Relaxed structures: Ga2AlN3

The amount of Sn in Ga2AlN3 was varied, by putting it in place of one Ga atom in cells of 54, 30 and 12 atoms. In each cell the atoms and the lattice relaxed.

Sn substituting for Ga in Ga2AlN3 (Imm2), 5.56% Sn, relaxed in r2SCAN:
54
Lattice="-4.7558 6.7184 4.7542 4.7556 6.7183 4.7542 -4.7558 6.7184 -4.7542" pbc="T T T"
Ga -6.338 8.958 -3.167
Ga -3.179 8.969 -3.133
N -3.211 7.805 -1.585
Al -4.757 11.193 -1.585
Al -0.015 4.501 0.022
N -1.554 5.573 -0.005
Ga -6.338 8.958 -0.003
Ga -3.179 8.969 -0.036
N -1.547 10.049 -0.001
N -4.758 10.136 0
Ga -6.307 13.412 0.011
Al -0.022 13.407 0.014
N -3.209 7.744 1.496
N -0.002 3.418 1.585
Ga -1.551 6.694 1.574
Ga 1.578 6.718 1.585
N 0.002 7.896 1.586
Al -4.771 11.22 1.563
Ga -1.567 11.225 1.559
Ga 1.577 11.198 1.582
N -6.309 12.291 1.589
N -3.211 12.287 1.585
N 0.002 12.374 1.59
Al -4.753 15.673 1.587
N -1.546 5.567 3.169
N 1.547 5.569 3.169
Al 0.04 8.949 3.169
Ga 3.142 8.948 3.169
Sn -3.172 8.962 3.169
N -1.45 10.114 3.169
N 1.552 10.057 3.169
N -4.845 10.198 3.169
Ga -6.333 13.441 3.169
Ga -3.179 13.441 3.169
Al -0.004 13.435 3.169
N -1.548 14.527 3.169
N -4.758 14.614 3.169
Ga -3.178 17.913 3.169
N 0.002 12.374 4.749
Ga 1.578 6.718 4.754
N -3.209 7.744 4.843
N 3.21 7.808 4.755
N 0.002 7.896 4.753
Ga -1.567 11.225 4.78
Ga 1.577 11.198 4.756
N -3.211 12.287 4.754
Al -4.753 15.673 4.752
N -3.209 16.768 4.756
N -1.547 10.049 6.34
N 1.546 10.05 6.337
Al -0.022 13.407 6.325
N -1.546 14.526 6.339
Ga -1.577 11.198 7.924
N 0 12.376 7.924

Sn substituting for Ga in Ga2AlN3 (Imm2), 5.56% Sn, relaxed in PBEsol:
54
Lattice="-4.7569 6.7198 4.757 4.7566 6.7196 4.757 -4.7569 6.7198 -4.757" pbc="T T T"
Ga -6.34 8.96 -3.168
Ga -3.179 8.972 -3.135
N -3.209 7.808 -1.586
Al -4.758 11.195 -1.586
Al -0.014 4.502 0.023
N -1.557 5.575 -0.005
Ga -6.34 8.96 -0.003
Ga -3.179 8.972 -0.037
N -4.759 10.135 -0.001
N -1.55 10.053 -0.002
Ga -6.308 13.414 0.01
Al -0.023 13.409 0.013
N -3.207 7.748 1.496
N -0.002 3.415 1.586
Ga -1.551 6.695 1.576
Ga 1.579 6.72 1.585
N 0.002 7.894 1.586
Al -4.771 11.222 1.562
Ga -1.568 11.227 1.559
Ga 1.578 11.2 1.583
N -6.314 12.295 1.591
N -3.209 12.292 1.586
N 0.003 12.373 1.591
Al -4.754 15.676 1.588
N -1.549 5.57 3.171
N 1.55 5.572 3.171
Al 0.039 8.948 3.171
Ga 3.141 8.949 3.171
Sn -3.174 8.962 3.171
N -1.455 10.117 3.171
N 1.554 10.061 3.171
N -4.845 10.197 3.171
Ga -6.334 13.444 3.171
Ga -3.18 13.444 3.171
Al -0.004 13.437 3.171
N -1.55 14.532 3.171
N -4.759 14.614 3.171
Ga -3.179 17.916 3.171
Ga 1.579 6.72 4.757
N -3.207 7.748 4.846
N 3.207 7.812 4.757
N 0.002 7.894 4.756
Ga -1.568 11.227 4.783
Ga 1.578 11.2 4.76
N -3.209 12.292 4.757
N 0.003 12.373 4.752
Al -4.754 15.676 4.754
N -3.208 16.774 4.759
N -1.55 10.053 6.344
N 1.549 10.054 6.341
Al -0.023 13.409 6.33
N -1.55 14.532 6.342
Ga -1.578 11.201 7.928
N 0 12.376 7.928

Sn substituting for Ga in Ga2AlN3 (Imm2), 10% Sn, relaxed in r2SCAN:
30
Lattice="4.7772 2.2497 -4.7739 -4.7774 2.2488 -4.7746 0.0009 4.4973 6.3651" pbc="T T T"
Al 0.034 4.493 -6.365
N 3.223 3.338 -4.78
N 0 3.429 -4.778
N -3.225 3.273 -4.657
Al -0.013 4.52 -3.215
Ga 3.201 4.525 -3.221
N -1.558 5.599 -3.204
N 1.551 5.592 -3.188
Al -0.019 8.966 -3.154
Ga -3.193 4.511 -3.138
Ga -1.616 2.243 -1.593
Sn 1.593 2.246 -1.591
N -3.219 3.35 -1.568
N 3.332 3.428 -1.597
N -0.099 3.506 -1.599
Ga -1.562 6.711 -1.597
Ga 1.585 6.745 -1.607
N -0.008 7.913 -1.576
Ga -3.192 4.505 0.012
Al -0.014 4.528 0.012
Ga 3.204 4.539 0.017
N -1.565 5.603 0.016
N 1.551 5.598 -0.027
Ga 1.585 6.749 1.549
N 0 3.433 1.57
Ga -1.563 6.723 1.618
N 1.553 5.511 3.074
Al -0.02 4.458 3.171
N -1.546 5.575 3.196
N 0.013 3.447 4.788

Sn substituting for Ga in Ga2AlN3 (Imm2), 10% Sn, relaxed in PBEsol:
30
Lattice="4.7728 2.2519 -4.7739 -4.7737 2.2521 -4.7746 0.0004 4.4998 6.3637" pbc="T T T"
Al 0.032 4.494 -6.366
N 3.218 3.345 -4.779
N -0.001 3.43 -4.778
N -3.219 3.282 -4.665
Al -0.012 4.525 -3.218
Ga 3.196 4.53 -3.222
N -1.56 5.605 -3.203
N 1.553 5.599 -3.189
Al -0.021 8.973 -3.159
Ga -3.19 4.516 -3.138
Ga -1.616 2.243 -1.594
Sn 1.588 2.249 -1.59
N -3.215 3.355 -1.571
N 3.315 3.425 -1.597
N -0.092 3.504 -1.6
Ga -1.56 6.717 -1.598
Ga 1.583 6.751 -1.607
N -0.008 7.919 -1.579
Ga -3.19 4.509 0.01
Al -0.013 4.531 0.014
Ga 3.198 4.541 0.018
N -1.567 5.608 0.014
N 1.552 5.604 -0.025
Ga 1.584 6.759 1.548
N 0 3.432 1.571
Ga -1.56 6.727 1.615
N 1.555 5.523 3.082
Al -0.021 4.461 3.172
N -1.548 5.583 3.194
N 0.011 3.443 4.785

Sn substituting for Ga in Ga2AlN3 (Imm2), 25% Sn, relaxed in r2SCAN:
12
Lattice="-0.0028 4.529 3.1684 0.0013 -4.573 3.2306 4.8692 2.2843 -1.6164" pbc="T T T"
N 4.716 1.262 -0.047
N 1.589 0.979 0.09
N 3.442 -1.101 1.567
Ga 1.613 2.277 1.58
Al 4.845 2.254 1.585
N 3.285 3.361 1.567
Sn 1.623 -2.214 1.694
Ga 3.249 4.511 3.141
Ga 3.272 -0.026 3.207
N 1.579 1.053 3.156
N 4.862 1.161 3.179
Al 0.003 -0.066 6.377

Sn substituting for Ga in Ga2AlN3 (Imm2), 25% Sn, relaxed in PBEsol:
12
Lattice="-0.0007 4.5375 3.1895 0.0013 -4.5596 3.2207 4.8648 2.2788 -1.6099" pbc="T T T"
N 4.723 1.254 -0.025
N 1.588 1.014 0.082
Sn 1.621 -2.22 1.649
N 3.424 -1.098 1.584
Ga 1.613 2.286 1.595
Al 4.836 2.257 1.602
N 3.28 3.37 1.589
N 1.583 1.04 3.147
Ga 3.278 -0.015 3.219
N 4.861 1.174 3.198
Al 0.009 4.517 3.172
Ga 3.24 4.523 3.168
